Ag2HgSnTe4 (I-42m)

This crystal was modelled from Cu2HgSnTe4 (I-42m) by replacing Cu by Ag.

r2SCAN: meta-GGA DFT (our DFT code), gave the structure
HSE06: hybrid DFT (our DFT code), at the r2SCAN geometry

Computing times, on virtual CPUs of a shared AMD EPYC server
Method | k-points | One run
r2SCAN (our DFT code) | 6×6×6 | 1.9 min on 1 CPU
r2SCAN+rVV10 (our DFT code) | 6×6×6 | 50 s on 1 CPU
HSE06 (our DFT code) | 3×3×3 | 39 s on 2 CPUs
Hartree-Fock (our DFT code) | 3×3×3 | 1.8 min on 2 CPUs
One run is the wall time to compute the 8-atom cell from scratch, at fixed geometry with those k-points, plus any analysis of its bands, orbitals and charges, which differs between methods.

Spin-orbit coupling is left out of the properties listed below, though the crystal holds Hg and Te. For the thermal conductivity, force constants were fitted to randomly displaced supercells, with k-meshes of their own, for the phonons' Boltzmann equation with three-phonon, four-phonon and isotope scattering. The crystal is perfect, ordered and at its 0 K volume, and conduction and scattering by electrons are left out. With r2SCAN or PBEsol, half of about 90 measured crystals came within a fifth and nine in ten within a factor of 2, not counting the softest and most anharmonic, for which no value is given. Heat that tunnels between modes is added, by Wigner's formula. Where a gap was too narrow for Born charges, long-range dipole forces are left out, which in tests changed a value by up to about 10%. A learned potential lacks long-range dipole forces, and is typically 10 to 25% from DFT.

Property | r2SCAN | HSE06
Band gap (eV) | 0.00 | 0.26
Formation energy (eV/atom) | −0.181 | n/a
Volume per atom (Å³) | 34.00 | n/a
Mean lattice thermal conductivity at 300 K (W/(m K)) | 1.13 | n/a

It has no band gap in r2SCAN. Hartree-Fock typically makes a semiconductor's gap 5.9 eV too wide. Hartree-Fock in our DFT code disagrees on the band gap, giving 5.62 eV. VdW-DF2 in the program VASP disagrees on the volume per atom, giving 38.71 Å³.

At 0 K, r2SCAN finds no imaginary vibration at the zone centre.

The crystal is tetragonal, I-42m (No. 121), with a = 6.473 Å, c = 12.981 Å. Its sites are Ag 4d (0, 1/2, 1/4); Sn 2b (0, 0, 1/2); Te 8i (0.255, 0.255, 0.1290); Hg 2a (0, 0, 0).